Computed properties of Mn2Pt2Ni5 (C2/m)

Mn2Pt2Ni5 was built from Fe2Pt2Ni5 (C2/m) by replacing Fe by Mn.

Method
VASP relaxed the cell in PBEsol, with PBE PAW potentials (Mn_pv, Ni, Pt), a 500 eV cutoff, Gaussian smearing of 0.1 eV. A copy was also relaxed with the machine-learned potential MACE-MPA-0.

Computing times, on virtual CPUs of a shared AMD EPYC server
Method | k-points | One run
PBEsol (VASP) | 12×12×5 | not given
MACE-MPA-0 | n/a | under 1 s on 1 CPU
PBEsol+DMFT (w2dynamics) | 14×14×6 | 21 min on 16 CPUs
One run is the wall time to compute the 9-atom cell from scratch, at fixed geometry with those k-points, plus any analysis of its bands, orbitals and charges, which differs between methods. DMFT's k-points and times are for primitive cells, which can have fewer atoms, and one run covers its bands and all the iterations of its loop.

The formation energy's elemental references include antiferromagnetic fcc Mn. The density of states is a broadened average over interpolated bands, and can be 20% or more from the value at the Fermi level itself. The spins were started parallel, and another order may lie lower.

Structure
The crystal is monoclinic (C2/m). Its primitive cell in POSCAR format:
Mn2Pt2Ni5
1.0
0 -2.6541 0
-6.5223 1.3271 0.0052
2.7585 0 -6.3015
Mn Ni Pt
2 5 2
Direct
0.517 0.034 0.3237
0.483 0.966 0.6763
0 0 0
0.8614 0.7228 0.3362
0.1386 0.2772 0.6638
0.6652 0.3304 0.9848
0.3348 0.6696 0.0152
0.8138 0.6277 0.6833
0.1862 0.3723 0.3167

Properties
Property | Method and value
Formation energy (eV/atom) | PBEsol gives −0.033, MACE-MPA-0 gives −0.077
Spin moment per atom (μB) | PBEsol gives 1.16
Volume per atom (Å³) | PBEsol gives 12.12, MACE-MPA-0 gives 12.73
Bulk modulus (GPa) | MACE-MPA-0 gives 169
Density of states at E_F (states/eV per atom) | PBEsol gives 1.08

It has no band gap in PBEsol, and the states at the Fermi level are mainly Ni d. Dynamical mean-field theory (PBEsol+DMFT in w2dynamics; U = 6 eV and J = 0.76 eV on Mn d; U = 8.5 eV and J = 0.93 eV on Ni d) describes the paramagnet at 600 K. Such results depend on U and J. The paramagnet is a metal whose carriers scatter off the localised d electrons of Mn, so no mass enhancement is given. It has unscreened d moments of up to 3.6 μB.

Stability
At 0 K, MACE-MPA-0 finds no imaginary vibration in a supercell of 72 atoms.